Relaxed structures: CuInTe2

In a sheet of CuInTe2, every Te atom was replaced by S or Se. Each began in the structure of CuInTe2, and the atoms and the in-plane lattice relaxed within its symmetry.

A sheet of CuInTe2, relaxed in PBE (GPAW):
4
Lattice="4.3251 0 0 0 4.3251 0 0 0 16.6134" pbc="T T F"
Te 0 2.163 6.511
In 0 0 8.307
Cu 2.163 2.163 8.307
Te 2.163 0 10.103

A sheet of CuInS2, unstable to distortion according to a learned potential, relaxed in PBE (GPAW):
4
Lattice="4.0614 0 0 0 4.0614 0 0 0 16.3373" pbc="T T F"
S 0 2.031 6.687
In 0 0 8.169
Cu 2.031 2.031 8.169
S 2.031 0 9.65

A sheet of CuInSe2, relaxed in PBE (GPAW):
4
Lattice="4.1412 0 0 0 4.1412 0 0 0 16.4562" pbc="T T F"
Se 0 2.071 6.599
In 0 0 8.228
Cu 2.071 2.071 8.228
Se 2.071 0 9.857

A sheet of CuInSe2, held on the lattice of CuInTe2, relaxed in PBE (GPAW):
4
Lattice="4.325 0 0 0 4.325 0 0 0 16.6134" pbc="T T F"
Se 0 2.162 6.762
In 0 0 8.307
Cu 2.162 2.162 8.307
Se 2.162 0 9.852
